Tetragonal Sr2GaO4 from first principles

This crystal was built from Sr2AlO4 (I4/mmm) by replacing Al by Ga.

The geometry is from r2SCAN (our DFT code, 500 eV cutoff) under symmetry constraints. Values from the hybrid HSE06 (our DFT code), PBEsol (our DFT code) and the machine-learned potential SevenNet-0 follow a separate relaxation.

Computing times, on virtual CPUs of a shared AMD EPYC server
Method | k-points | One run
r2SCAN (our DFT code) | 11×11×11 | 50 s on 1 CPU
PBEsol (our DFT code) | 11×11×11 | 27 s on 1 CPU
LAK (VASP) | 11×11×11 | not given
rMS-RPBEl (VASP) | 11×11×11 | not given
HSE12s (our DFT code) | 9×9×9 | 28 s on 8 CPUs
HSE06 (our DFT code) | 9×9×9 | 31 s on 8 CPUs
SevenNet-0 | n/a | under 1 s on 1 CPU
One run is the wall time to compute the 7-atom cell from scratch, at fixed geometry with those k-points, plus any analysis of its bands, orbitals and charges, which differs between methods.

HSE06 tends to make a metal's bands too wide and its moments too large, so a GGA is often nearer to measurement. The density of states is a broadened average over interpolated bands, and can be 20% or more from the value at the Fermi level itself. A review of the runs doubts the density of states, as the average over energy may be far from the value at the Fermi level itself, and can even change the other way.

Property | Method and value
Formation energy (eV/atom) | r2SCAN gives −2.431, HSE06 gives −2.135, PBEsol gives −2.293, SevenNet-0 gives −2.259
Volume per atom (Å³) | r2SCAN gives 13.56, HSE06 gives 13.64, PBEsol gives 13.40, SevenNet-0 gives 14.05
Bulk modulus (GPa) | HSE06 gives 116, PBEsol gives 114, SevenNet-0 gives 110
Density of states at E_F (states/eV per atom) | r2SCAN gives 1.34, HSE06 gives 0.70, PBEsol gives 1.35
Shear modulus (GPa) | HSE06 gives 30, PBEsol gives 42, SevenNet-0 gives 42
Debye temperature from elasticity (K) | HSE06 gives 330, PBEsol gives 390, SevenNet-0 gives 394

It has no band gap in r2SCAN, and the states at the Fermi level are mainly O p. It has none in HSE12s or HSE06 either.

At 0 K, r2SCAN finds no imaginary vibration in a supercell of 448 atoms, though the hybrid HSE12s in our DFT code finds it unstable against strain.

data_Sr2GaO4
_symmetry_space_group_name_H-M 'I4/mmm'
_symmetry_Int_Tables_number 139
_cell_length_a 3.887
_cell_length_b 3.887
_cell_length_c 12.565
_cell_angle_alpha 90
_cell_angle_beta 90
_cell_angle_gamma 90
loop_
_atom_site_label
_atom_site_fract_x
_atom_site_fract_y
_atom_site_fract_z
O1 0 0.5 0
O2 0 0 0.1604
Ga1 0 0 0
Sr1 0 0 0.3576